Computed properties of Al3In3Ga2P2As6 (Pm)

This crystal was built from In3GaPAs3 (Pm; itself made from InAs by substitution) by replacing 50% of the In by Al in an ordered pattern.

How was it computed?
We optimised the atoms and lattice with plane-wave PBEsol in VASP, keeping the symmetry. We then ran the hybrid HSE06 (VASP) on the result.

Computing times, on virtual CPUs of a shared server
Method | k-points | One run
PBEsol (VASP) | 5×6×2 | 2.4 min on 4 CPUs
r2SCAN (VASP) | 5×6×2 | 10 min on 4 CPUs
HSE06 (VASP) | 3×4×1 | 3.9 min on 8 CPUs
One run is the wall time to compute the 16-atom cell from scratch, at fixed geometry with those k-points, plus any analysis of its bands, orbitals and charges, which differs between methods.

The formation energy's elemental references include orthorhombic P.

Where are the atoms?
Monoclinic, Pm (No. 6), with a = 5.772 Å, b = 4.081 Å, c = 16.321 Å, β = 90.0°
P 1a (0.024, 0, 0.7474), 1b (0.482, 1/2, 0.1264)
Ga 1a (0.244, 0, 0.3803), 1a (0.244, 0, 0.6245)
As 1a (0.026, 0, 0.9994), 1a (0.025, 0, 0.2507), 1a (0.988, 0, 0.5021), 1b (0.486, 1/2, 0.6195), 1b (0.485, 1/2, 0.8725), 1b (0.485, 1/2, 0.3817)
Al 1a (0.264, 0, 0.1253), 1a (0.248, 0, 0.8697), 1b (0.744, 1/2, 0.5005)
In 1b (0.763, 1/2, 0.7465), 1b (0.747, 1/2, 0.0029), 1b (0.746, 1/2, 0.2506)

What does the calculation predict?
Property | Method and value
Band gap (eV) | PBEsol gives 0.74, HSE06 gives 1.65
Formation energy (eV/atom) | PBEsol gives −0.317
Volume per atom (Å³) | PBEsol gives 24.03

In PBEsol the gap is direct; the valence edge is mainly As p. The tight-binding model GFN1-xTB has no result, as it failed a test of convergence.

What is known of its stability?
At 0 K, the machine-learned potential PET-OMat-S finds no imaginary vibration in a supercell of 64 atoms. Its PBEsol energy of mixing from In3GaPAs3 and Al3GaPAs3 in the Pm structure is +8 meV/atom.